Relaxed structures: Zr3TiO8

In Zr3TiO8, every O atom was replaced by S or Se. Each began in the structure of Zr3TiO8, and the atoms and the lattice relaxed within its symmetry.

Zr3TiS8 (P-43m), unstable to distortion according to a learned potential, relaxed in PBEsol (VASP):
{"group": "P-43m", "cell": {"a": 6.165}, "sites": [["S", "4e", 0.2054, 0.2054, 0.2054], ["S", "4e", 0.2821, 0.2821, 0.7179], ["Ti", "1b", 0.5, 0.5, 0.5], ["Zr", "3d", 0, 0, 0.5]]}
